Relaxed structures: MgPd4Sn2

Films of MgPd4Sn2 with (0001) faces were cut to different thicknesses. Each has the bulk's composition, and bare surfaces. Indices refer to the conventional cell of the ordered crystal (R-3m). The in-plane lattice was held at the bulk's, and all atoms relaxed.

MgPd4Sn2 (R-3m), relaxed in r2SCAN+SOC:
{"group": "R-3m", "cell": {"a": 4.461, "c": 21.875}, "sites": [["Mg", "3a", 0, 0, 0], ["Pd", "6c", 0, 0, 0.1246], ["Pd", "6c", 0, 0, 0.3759], ["Sn", "6c", 0, 0, 0.2469]]}

The (0001) surface of MgPd4Sn2 (R-3m), 7.2 Å film, relaxed in r2SCAN:
7
Lattice="4.4616 0 0 -2.2308 3.8639 0 0 0 18.4258" pbc="T T F"
Pd 2.231 1.288 6.681
Sn 0 0 7.292
Pd 0 2.576 8.255
Mg 2.231 1.288 9.213
Pd 0 0 10.171
Sn 0 2.576 11.134
Pd 2.231 1.288 11.745

The (0001) surface of MgPd4Sn2 (R-3m), 7.2 Å film, relaxed in PBEsol:
7
Lattice="4.4352 0 0 -2.2176 3.841 0 0 0 18.4258" pbc="T T F"
Pd 2.218 1.28 6.696
Sn 0 0 7.295
Pd 0 2.561 8.249
Mg 2.218 1.28 9.213
Pd 0 0 10.177
Sn 0 2.561 11.131
Pd 2.218 1.28 11.73

The (0001) surface of MgPd4Sn2 (R-3m), 7.2 Å film, relaxed in r2SCAN+SOC:
7
Lattice="4.4608 0 0 -2.2304 3.8632 0 0 0 18.4258" pbc="T T F"
Pd 2.23 1.288 6.682
Sn 0 0 7.293
Pd 0 2.575 8.253
Mg 2.23 1.288 9.213
Pd 0 0 10.172
Sn 0 2.575 11.132
Pd 2.23 1.288 11.743

The (0001) surface of MgPd4Sn2 (R-3m), 14.5 Å film, relaxed in r2SCAN:
14
Lattice="4.4616 0 0 -2.2308 3.8639 0 0 0 25.6749" pbc="T T F"
Pd 2.231 1.288 6.696
Sn 0 0 7.243
Pd 0 2.576 8.206
Mg 2.231 1.288 9.245
Pd 0 0 10.088
Sn 0 2.576 11.054
Pd 2.231 1.288 11.942
Pd 0 2.576 13.733
Sn 2.231 1.288 14.621
Pd 0 0 15.586
Mg 0 2.576 16.43
Pd 2.231 1.288 17.468
Sn 0 0 18.432
Pd 0 2.576 18.979

The (0001) surface of MgPd4Sn2 (R-3m), 14.5 Å film, relaxed in PBEsol:
14
Lattice="4.4352 0 0 -2.2176 3.841 0 0 0 25.6749" pbc="T T F"
Pd 2.218 1.28 6.731
Sn 0 0 7.268
Pd 0 2.561 8.225
Mg 2.218 1.28 9.268
Pd 0 0 10.112
Sn 0 2.561 11.067
Pd 2.218 1.28 11.951
Pd 0 2.561 13.724
Sn 2.218 1.28 14.608
Pd 0 0 15.563
Mg 0 2.561 16.407
Pd 2.218 1.28 17.45
Sn 0 0 18.406
Pd 0 2.561 18.944

The (0001) surface of MgPd4Sn2 (R-3m), 14.5 Å film, relaxed in r2SCAN+SOC:
14
Lattice="4.4608 0 0 -2.2304 3.8632 0 0 0 25.6749" pbc="T T F"
Pd 2.23 1.288 6.697
Sn 0 0 7.244
Pd 0 2.575 8.205
Mg 2.23 1.288 9.246
Pd 0 0 10.088
Sn 0 2.575 11.054
Pd 2.23 1.288 11.943
Pd 0 2.575 13.732
Sn 2.23 1.288 14.621
Pd 0 0 15.587
Mg 0 2.575 16.429
Pd 2.23 1.288 17.47
Sn 0 0 18.431
Pd 0 2.575 18.978

The (0001) surface of MgPd4Sn2 (R-3m), 21.7 Å film, relaxed in r2SCAN:
21
Lattice="4.4616 0 0 -2.2308 3.8639 0 0 0 32.924" pbc="T T F"
Pd 2.231 1.288 6.67
Sn 0 0 7.218
Pd 0 2.576 8.179
Mg 2.231 1.288 9.22
Pd 0 0 10.061
Sn 0 2.576 11.036
Pd 2.231 1.288 11.912
Pd 0 2.576 13.725
Sn 2.231 1.288 14.579
Pd 0 0 15.543
Mg 0 2.576 16.462
Pd 2.231 1.288 17.381
Sn 0 0 18.345
Pd 0 2.576 19.199
Pd 0 0 21.012
Sn 0 2.576 21.888
Pd 2.231 1.288 22.863
Mg 0 0 23.704
Pd 0 2.576 24.745
Sn 2.231 1.288 25.706
Pd 0 0 26.254

The (0001) surface of MgPd4Sn2 (R-3m), 21.7 Å film, relaxed in PBEsol:
21
Lattice="4.4352 0 0 -2.2176 3.841 0 0 0 32.924" pbc="T T F"
Pd 2.218 1.28 6.728
Sn 0 0 7.265
Pd 0 2.561 8.221
Mg 2.218 1.28 9.266
Pd 0 0 10.109
Sn 0 2.561 11.073
Pd 2.218 1.28 11.944
Pd 0 2.561 13.738
Sn 2.218 1.28 14.59
Pd 0 0 15.539
Mg 0 2.561 16.462
Pd 2.218 1.28 17.385
Sn 0 0 18.334
Pd 0 2.561 19.186
Pd 0 0 20.98
Sn 0 2.561 21.851
Pd 2.218 1.28 22.815
Mg 0 0 23.658
Pd 0 2.561 24.703
Sn 2.218 1.28 25.659
Pd 0 0 26.196

The (0001) surface of MgPd4Sn2 (R-3m), 21.7 Å film, relaxed in r2SCAN+SOC:
21
Lattice="4.4608 0 0 -2.2304 3.8632 0 0 0 32.924" pbc="T T F"
Pd 2.23 1.288 6.671
Sn 0 0 7.218
Pd 0 2.575 8.179
Mg 2.23 1.288 9.221
Pd 0 0 10.062
Sn 0 2.575 11.036
Pd 2.23 1.288 11.914
Pd 0 2.575 13.724
Sn 2.23 1.288 14.58
Pd 0 0 15.543
Mg 0 2.575 16.462
Pd 2.23 1.288 17.381
Sn 0 0 18.344
Pd 0 2.575 19.2
Pd 0 0 21.01
Sn 0 2.575 21.888
Pd 2.23 1.288 22.862
Mg 0 0 23.703
Pd 0 2.575 24.745
Sn 2.23 1.288 25.706
Pd 0 0 26.253
